Relaxed structures: PbZrO3

Biaxial strain was applied to PbZrO3 in the (001) plane. Positive strain is tensile. The atoms and the rest of the lattice relaxed, so that the only stress is the imposed one.

PbZrO3 (Amm2), -1% biaxial strain in the (001) plane, relaxed in PBE (VASP):
{"group": "Amm2", "cell": {"a": 4.124, "b": 5.867, "c": 6.137}, "sites": [["O", "2a", 0, 0, 0.5597], ["O", "4e", 0.5, 0.2363, 0.7956], ["Pb", "2a", 0, 0, 0.9484], ["Zr", "2b", 0.5, 0, 0.5077]]}

PbZrO3 (Amm2), -2% biaxial strain in the (001) plane, relaxed in PBE (VASP):
{"group": "Amm2", "cell": {"a": 4.082, "b": 5.808, "c": 6.197}, "sites": [["O", "2a", 0, 0, 0.5624], ["O", "4e", 0.5, 0.237, 0.7948], ["Pb", "2a", 0, 0, 0.948], ["Zr", "2b", 0.5, 0, 0.5071]]}

PbZrO3 (Amm2), -3% biaxial strain in the (001) plane, relaxed in PBE (VASP):
{"group": "Amm2", "cell": {"a": 4.04, "b": 5.748, "c": 6.26}, "sites": [["O", "2a", 0, 0, 0.5654], ["O", "4e", 0.5, 0.2378, 0.794], ["Pb", "2a", 0, 0, 0.9473], ["Zr", "2b", 0.5, 0, 0.5063]]}

PbZrO3 (Amm2), -3% biaxial strain in the (001) plane, other dimensions held, relaxed in PBE (VASP):
{"group": "Amm2", "cell": {"a": 4.04, "b": 5.748, "c": 6.08}, "sites": [["O", "2a", 0, 0, 0.5621], ["O", "4e", 0.5, 0.236, 0.7912], ["Pb", "2a", 0, 0, 0.956], ["Zr", "2b", 0.5, 0, 0.5066]]}
